Relaxed structures: TeO2

Biaxial strain was applied to TeO2 in the (001) plane. Positive strain is tensile. The atoms and the rest of the lattice relaxed, so that the only stress is the imposed one.

TeO2 (Fdd2), +1% biaxial strain in the (001) plane, relaxed in r2SCAN (our DFT code):
{"group": "Fdd2", "cell": {"a": 8.288, "b": 10.493, "c": 4.454}, "sites": [["O", "16b", 0.1035, 0.3139, 0.5312], ["Te", "8a", 0, 0, 0.9949]]}

TeO2 (Fdd2), +1% biaxial strain in the (001) plane, relaxed in PBEsol (our DFT code):
{"group": "Fdd2", "cell": {"a": 7.812, "b": 10.656, "c": 4.523}, "sites": [["O", "16b", 0.0928, 0.1892, 0.9681], ["Te", "8a", 0, 0, 0.0066]]}

TeO2 (Fdd2), +1% biaxial strain in the (001) plane, relaxed in r2SCAN+rVV10 (VASP):
{"group": "Fdd2", "cell": {"a": 8.145, "b": 10.473, "c": 4.358}, "sites": [["O", "16b", 0.1007, 0.3129, 0.534], ["Te", "8a", 0, 0, 0.9892]]}

TeO2 (Fdd2), +2% biaxial strain in the (001) plane, relaxed in r2SCAN (our DFT code):
{"group": "Fdd2", "cell": {"a": 8.371, "b": 10.597, "c": 4.416}, "sites": [["O", "16b", 0.1055, 0.1843, 0.9688], ["Te", "8a", 0, 0, 0.0051]]}

TeO2 (Fdd2), +2% biaxial strain in the (001) plane, relaxed in PBEsol (our DFT code):
{"group": "Fdd2", "cell": {"a": 7.889, "b": 10.762, "c": 4.473}, "sites": [["O", "16b", 0.0946, 0.1875, 0.9679], ["Te", "8a", 0, 0, 0.007]]}

TeO2 (Fdd2), +2% biaxial strain in the (001) plane, relaxed in r2SCAN+rVV10 (VASP):
{"group": "Fdd2", "cell": {"a": 8.226, "b": 10.577, "c": 4.315}, "sites": [["O", "16b", 0.1025, 0.3145, 0.5341], ["Te", "8a", 0, 0, 0.989]]}

TeO2 (Fdd2), +3% biaxial strain in the (001) plane, relaxed in r2SCAN (our DFT code) (doubtful: two programs disagree under PBEsol):
{"group": "Fdd2", "cell": {"a": 8.453, "b": 10.701, "c": 4.377}, "sites": [["O", "16b", 0.1075, 0.3173, 0.5312], ["Te", "8a", 0, 0, 0.9948]]}

TeO2 (Fdd2), +3% biaxial strain in the (001) plane, relaxed in PBEsol (our DFT code) (doubtful: two programs disagree under PBEsol):
{"group": "Fdd2", "cell": {"a": 7.967, "b": 10.867, "c": 4.424}, "sites": [["O", "16b", 0.0965, 0.314, 0.5322], ["Te", "8a", 0, 0, 0.9927]]}

TeO2 (Fdd2), +3% biaxial strain in the (001) plane, relaxed in r2SCAN+rVV10 (VASP):
{"group": "Fdd2", "cell": {"a": 8.306, "b": 10.68, "c": 4.276}, "sites": [["O", "16b", 0.1044, 0.3162, 0.5342], ["Te", "8a", 0, 0, 0.9888]]}

TeO2 (Fdd2), +3% biaxial strain in the (001) plane, other dimensions held, relaxed in r2SCAN (our DFT code):
{"group": "Fdd2", "cell": {"a": 8.453, "b": 10.701, "c": 4.497}, "sites": [["O", "16b", 0.1079, 0.317, 0.529], ["Te", "8a", 0, 0, 0.9992]]}

TeO2 (Fdd2), +3% biaxial strain in the (001) plane, other dimensions held, relaxed in PBEsol (our DFT code):
{"group": "Fdd2", "cell": {"a": 7.967, "b": 10.867, "c": 4.575}, "sites": [["O", "16b", 0.0966, 0.3135, 0.5292], ["Te", "8a", 0, 0, 0.9989]]}

TeO2 (Fdd2), +3% biaxial strain in the (001) plane, other dimensions held, relaxed in r2SCAN+rVV10 (VASP):
{"group": "Fdd2", "cell": {"a": 8.306, "b": 10.68, "c": 4.398}, "sites": [["O", "16b", 0.1048, 0.3159, 0.5318], ["Te", "8a", 0, 0, 0.9936]]}
